Relaxed structures: Fe2CoPt

In Fe2CoPt, one Pt atom in 6 (next to 3 Co, 8 Fe and 3 Pt) was replaced by Ni or Ag. All runs used one cell of 24 atoms, in which the atoms and the lattice relaxed.

Ni substituting for Pt (next to 3 Co, 8 Fe and 3 Pt) in Fe2CoPt (Pmm2), 1 in 6, spin-polarized, relaxed in PBE (VASP):
24
Lattice="5.559 0 0 0 -5.6524 0 -2.7795 0 -9.5873" pbc="T T T"
Pt -1.39 -2.826 -8.243
Pt 1.39 -2.826 -8.223
Pt -1.39 0 -7.825
Pt 1.39 0 -7.822
Fe -0.029 -4.025 -6.245
Fe 2.809 -4.025 -6.245
Fe -0.029 -1.628 -6.245
Fe 2.809 -1.628 -6.245
Pt 1.39 0 -4.741
Ni 4.169 0 -4.707
Co 1.39 -2.826 -4.565
Co 4.169 -2.826 -4.564
Fe -0.024 -4.19 -3.12
Fe 2.803 -4.19 -3.12
Fe -0.024 -1.462 -3.12
Fe 2.803 -1.462 -3.12
Co 1.39 0 -1.827
Co 4.169 0 -1.816
Co 1.39 -2.826 -1.619
Co 4.169 -2.826 -1.603
Fe 0 -4.422 -0.215
Fe 2.78 -4.422 -0.215
Fe 0 -1.23 -0.215
Fe 2.78 -1.23 -0.215

Ag substituting for Pt (next to 3 Co, 8 Fe and 3 Pt) in Fe2CoPt (Pmm2), 1 in 6, spin-polarized, relaxed in PBE (VASP):
24
Lattice="5.5982 0 0 0 -5.7307 0 -2.7991 0 -9.5822" pbc="T T T"
Pt -1.4 -2.865 -8.27
Pt 1.4 -2.865 -8.279
Pt -1.4 0 -7.813
Pt 1.4 0 -7.805
Fe 0.013 -4.043 -6.291
Fe 2.786 -4.043 -6.291
Fe 0.013 -1.688 -6.291
Fe 2.786 -1.688 -6.291
Ag -1.4 0 -4.792
Pt 1.4 0 -4.709
Co 1.4 -2.865 -4.554
Co 4.199 -2.865 -4.565
Fe -0.017 -4.218 -3.07
Fe 2.816 -4.218 -3.07
Fe -0.017 -1.513 -3.07
Fe 2.816 -1.513 -3.07
Co 1.4 0 -1.821
Co 4.199 0 -1.8
Co 1.4 -2.865 -1.583
Co 4.199 -2.865 -1.569
Fe 0.005 -4.504 -0.205
Fe 2.794 -4.504 -0.205
Fe 0.005 -1.227 -0.205
Fe 2.794 -1.227 -0.205
